Relaxed structures: InGa3S4

In InGa3S4, one S atom in 16 (site 1 of 4) was replaced by Cl, As or Sb. All runs used one cell of 32 atoms, in which the atoms and the lattice relaxed.

InGa3S4 (P3m1), relaxed in PBE+D3(BJ) (VASP):
{"group": "P3m1", "cell": {"a": 3.654, "c": 15.551}, "sites": [["Ga", "1a", 0, 0, 0.91], ["Ga", "1c", "2/3", "1/3", 0.4228], ["Ga", "1c", "2/3", "1/3", 0.5802], ["In", "1a", 0, 0, 0.0785], ["S", "1b", "1/3", "2/3", 0.3551], ["S", "1b", "1/3", "2/3", 0.6484], ["S", "1c", "2/3", "1/3", 0.1631], ["S", "1c", "2/3", "1/3", 0.8418]]}

Cl substituting for S (site 1 of 4) in InGa3S4 (P3m1), 1 in 16, spin-polarized, relaxed in PBE+D3(BJ) (VASP):
{"group": "P3m1", "cell": {"a": 7.269, "c": 15.849}, "sites": [["Cl", "1a", 0, 0, 0.188], ["Ga", "1a", 0, 0, 0.4262], ["Ga", "1a", 0, 0, 0.5808], ["Ga", "1c", "2/3", "1/3", 0.9072], ["Ga", "3d", 0.0006, 0.5003, 0.5814], ["Ga", "3d", 0.0007, 0.5003, 0.4268], ["Ga", "3d", 0.1681, 0.3362, 0.9067], ["In", "1c", "2/3", "1/3", 0.0725], ["In", "3d", 0.1629, 0.3257, 0.0732], ["S", "1a", 0, 0, 0.8412], ["S", "1b", "1/3", "2/3", 0.3587], ["S", "1b", "1/3", "2/3", 0.6494], ["S", "3d", 0.0007, 0.5004, 0.1565], ["S", "3d", 0.3331, 0.1665, 0.6486], ["S", "3d", 0.3347, 0.1673, 0.3598], ["S", "3d", 0.5014, 0.0029, 0.839]]}

As substituting for S (site 1 of 4) in InGa3S4 (P3m1), 1 in 16, spin-polarized, relaxed in PBE+D3(BJ) (VASP):
{"group": "P3m1", "cell": {"a": 7.292, "c": 15.733}, "sites": [["As", "1a", 0, 0, 0.1816], ["Ga", "1a", 0, 0, 0.4258], ["Ga", "1a", 0, 0, 0.5814], ["Ga", "1c", "2/3", "1/3", 0.9085], ["Ga", "3d", 0.0006, 0.5003, 0.5812], ["Ga", "3d", 0.0011, 0.5006, 0.4254], ["Ga", "3d", 0.1671, 0.3343, 0.9076], ["In", "1c", "2/3", "1/3", 0.0757], ["In", "3d", 0.161, 0.3221, 0.0741], ["S", "1a", 0, 0, 0.84], ["S", "1b", "1/3", "2/3", 0.3571], ["S", "1b", "1/3", "2/3", 0.6492], ["S", "3d", 0.0025, 0.5013, 0.1584], ["S", "3d", 0.3336, 0.1668, 0.6485], ["S", "3d", 0.3338, 0.1669, 0.3585], ["S", "3d", 0.5006, 0.0011, 0.8398]]}

Sb substituting for S (site 1 of 4) in InGa3S4 (P3m1), 1 in 16, spin-polarized, relaxed in PBE+D3(BJ) (VASP):
{"group": "P3m1", "cell": {"a": 7.298, "c": 16.017}, "sites": [["Ga", "1a", 0, 0, 0.4314], ["Ga", "1a", 0, 0, 0.584], ["Ga", "1c", "2/3", "1/3", 0.9066], ["Ga", "3d", 0.0015, 0.5008, 0.5834], ["Ga", "3d", 0.0026, 0.5013, 0.4304], ["Ga", "3d", 0.1672, 0.3344, 0.904], ["In", "1c", "2/3", "1/3", 0.0711], ["In", "3d", 0.1606, 0.3212, 0.0676], ["S", "1a", 0, 0, 0.8378], ["S", "1b", "1/3", "2/3", 0.362], ["S", "1b", "1/3", "2/3", 0.6507], ["S", "3d", 0.0041, 0.502, 0.1511], ["S", "3d", 0.3339, 0.1669, 0.6492], ["S", "3d", 0.3342, 0.1671, 0.3649], ["S", "3d", 0.501, 0.0021, 0.8381], ["Sb", "1a", 0, 0, 0.1904]]}
